Relaxed structures: CsTlCl3

In CsTlCl3, a fraction x of the Cs atoms was replaced by Rb. Every composition used one cell of 10 atoms with 2 of these sites, and the atoms and the lattice relaxed.

CsRbTl2Cl6 (F-43m), unstable to distortion according to a learned potential, relaxed in PBEsol (VASP):
{"group": "F-43m", "cell": {"a": 11.011}, "sites": [["Cl", "24f", 0, 0, 0.2361], ["Cs", "4c", 0.25, 0.25, 0.25], ["Rb", "4d", 0.25, 0.25, 0.75], ["Tl", "4a", 0, 0, 0], ["Tl", "4b", 0, 0, 0.5]]}

RbTlCl3 (Fm-3m), unstable to distortion according to a learned potential, relaxed in r2SCAN (VASP):
{"group": "Fm-3m", "cell": {"a": 11.098}, "sites": [["Cl", "24e", 0, 0, 0.2344], ["Rb", "8c", 0.25, 0.25, 0.25], ["Tl", "4a", 0, 0, 0], ["Tl", "4b", 0, 0, 0.5]]}

RbTlCl3 (Fm-3m), unstable to distortion according to a learned potential, relaxed in PBEsol (VASP):
{"group": "Fm-3m", "cell": {"a": 10.987}, "sites": [["Cl", "24e", 0, 0, 0.2364], ["Rb", "8c", 0.25, 0.25, 0.25], ["Tl", "4a", 0, 0, 0], ["Tl", "4b", 0, 0, 0.5]]}
